Relaxed structures: ScNbIr6B

In ScNbIr6B, one Nb atom in 4 was replaced by Sn or Ta. All runs used one cell of 36 atoms, in which the atoms and the lattice relaxed.

Sn substituting for Nb in ScNbIr6B (F-43m), 1 in 4, relaxed in PBE (VASP):
{"group": "P-43m", "cell": {"a": 8.055}, "sites": [["B", "4e", 0.2501, 0.2501, 0.7499], ["Ir", "12i", 0.0087, 0.2547, 0.2547], ["Ir", "12i", 0.2506, 0.2506, 0.4913], ["Nb", "3c", 0, 0.5, 0.5], ["Sc", "1b", 0.5, 0.5, 0.5], ["Sc", "3d", 0, 0, 0.5], ["Sn", "1a", 0, 0, 0]]}

Ta substituting for Nb in ScNbIr6B (F-43m), 1 in 4, relaxed in PBE (VASP):
{"group": "P-43m", "cell": {"a": 8.039}, "sites": [["B", "4e", 0.2506, 0.2506, 0.7494], ["Ir", "12i", 0.0085, 0.2499, 0.2499], ["Ir", "12i", 0.2498, 0.2498, 0.4906], ["Nb", "3c", 0, 0.5, 0.5], ["Sc", "1b", 0.5, 0.5, 0.5], ["Sc", "3d", 0, 0, 0.5], ["Ta", "1a", 0, 0, 0]]}
